Relaxed structures: Cu2ZnO4

In Cu2ZnO4, one Cu atom in 8 was replaced by Ag or Cd. All runs used one cell of 28 atoms, in which the atoms and the lattice relaxed.

Cu2ZnO4 (Fddd), relaxed in PBE (VASP):
{"group": "Fddd", "origin": 2, "cell": {"a": 7.749, "b": 7.754, "c": 10.879}, "sites": [["Cu", "16d", 0, 0, 0.5], ["O", "32h", 0.0109, 0.0111, 0.7533], ["Zn", "8a", 0.125, 0.125, 0.125]]}

Ag substituting for Cu in Cu2ZnO4 (Fddd), 1 in 8, relaxed in PBE (VASP):
28
Lattice="-2.8349 -2.7474 -5.5238 -2.7294 -2.7475 5.4701 -5.5633 5.4938 -0.0538" pbc="T T T"
O -6.855 0 -4.132
O -4.353 0.003 -4.144
O -2.931 -1.438 -1.476
O -8.493 1.439 -1.527
O -5.606 -3.996 -1.367
Cu -4.248 -2.747 -1.436
O -5.605 -1.498 -1.363
O -5.441 1.438 -1.353
Ag -6.968 2.746 -1.441
O -5.443 4.054 -1.356
Zn -11.093 0.027 -0.077
Zn -5.512 -0.029 -0.015
O -9.581 0.003 1.222
O -7.079 -0.001 1.24
Cu -8.333 -1.373 1.276
O -4.019 -0.004 1.315
O -1.517 0 1.303
Cu -8.332 1.373 1.294
Cu -2.769 1.373 1.347
O -4.023 -2.747 1.401
Cu -2.768 -1.375 1.365
O -7.083 2.743 1.365
Zn -5.59 -2.719 2.656
Zn -5.572 2.718 2.664
O -5.497 -1.25 4.004
O -5.495 1.248 4.008
Cu -6.853 -0.001 4.077
Cu -4.133 0 4.082

Cd substituting for Cu in Cu2ZnO4 (Fddd), 1 in 8, relaxed in PBE (VASP):
28
Lattice="-2.9423 -2.7651 -5.3144 -2.7374 -2.7678 5.2119 -5.6914 5.5446 -0.1052" pbc="T T T"
O -4.506 0.011 -4.061
O -7.011 0.013 -3.98
Cu -5.754 1.395 -4.038
Zn -3.013 0.028 -2.707
O -8.85 1.431 -1.528
O -5.765 -4.021 -1.366
Cu -4.415 -2.769 -1.423
O -5.762 -1.511 -1.379
O -3.153 -1.43 -1.414
O -5.427 1.439 -1.373
Cd -7.135 2.777 -1.446
Zn -11.25 0.037 -0.163
Zn -5.567 -0.019 -0.08
O -7.24 0.016 1.088
O -7.248 2.775 1.099
O -9.76 0.011 1.221
O -1.569 -0.003 1.193
Cu -8.504 1.393 1.16
O -4.077 -2.775 1.337
Cu -2.826 -1.385 1.251
O -4.073 -0.002 1.274
Cu -2.819 1.387 1.264
Zn -5.759 2.749 2.482
O -5.555 -1.247 3.803
Cu -6.902 0.011 3.848
O -5.552 1.262 3.791
O -8.158 1.355 3.847
Cu -4.187 0.003 3.869
